CaPb4TeSe4 (I4/m)

CaPb4TeSe4 was modelled from CaPb4S5 (I4/m) by replacing S by Te, then replacing 80% of the Te by Se in an ordered pattern.

How was it computed?
The geometry is from HSE06 (VASP, 450 eV cutoff) under symmetry constraints. Values from r2SCAN (VASP) and the machine-learned potential PET-OMat-S follow a separate relaxation.

Computing times, on virtual CPUs of a shared Intel Xeon server
Method | k-points | One run
HSE06 (VASP) | 3×3×3 | 5.8 min on 16 CPUs
r2SCAN (VASP) | 5×5×5 | 5.4 min on 2 CPUs
PET-OMat-S | n/a | under 1 s on 1 CPU
One run is the wall time to compute the 10-atom cell from scratch, at fixed geometry with those k-points, plus any analysis of its bands, orbitals and charges, which differs between methods. Semilocal runs correct the energies, forces and stresses of HSE06 (VASP) for a coarse k-mesh, and a single run's time leaves them out.

Spin-orbit coupling is left out of the properties listed below, though the crystal holds Pb and Te. The HSE06 k-mesh is coarse, which can put its gap about 0.05 eV off.

What does the calculation predict?
Band gap (eV): HSE06 gives 1.50, r2SCAN gives 1.33
Formation energy (eV/atom): HSE06 gives −0.874, r2SCAN gives −0.944, PET-OMat-S gives −0.799
Volume per atom (Å³): HSE06 gives 29.96, r2SCAN gives 30.08, PET-OMat-S gives 30.52
Bulk modulus (GPa): PET-OMat-S gives 44
Harmonic-mean electron mass (m_e): r2SCAN gives 0.215

In HSE06 the gap is indirect. The tight-binding model GFN1-xTB disagrees on the volume per atom, giving 25.95 Å³. PBEsol in the program VASP disagrees on the band gap, giving 0.87 eV.

What is known of its stability?
At 0 K, PET-OMat-S finds no imaginary vibration in a supercell of 80 atoms. Its HSE06 energy of mixing from CaPb4Te5 and CaPb4Se5 in the I4/m structure is +16 meV/atom.

Where are the atoms?
The crystal is tetragonal (I4/m). Its primitive cell in fractional coordinates:
a, b, c = 7.609, 7.609, 7.609 Å; α, β, γ = 99.58°, 99.58°, 131.86°
Te 0.5 0.5 0
Se 0.1027 0.7085 0.8113
Se 0.8973 0.2915 0.1887
Se 0.2915 0.1027 0.3942
Se 0.7085 0.8973 0.6058
Ca 0 0 0
Pb 0.1922 0.3919 0.5841
Pb 0.8078 0.6081 0.4159
Pb 0.6081 0.1922 0.8003
Pb 0.3919 0.8078 0.1997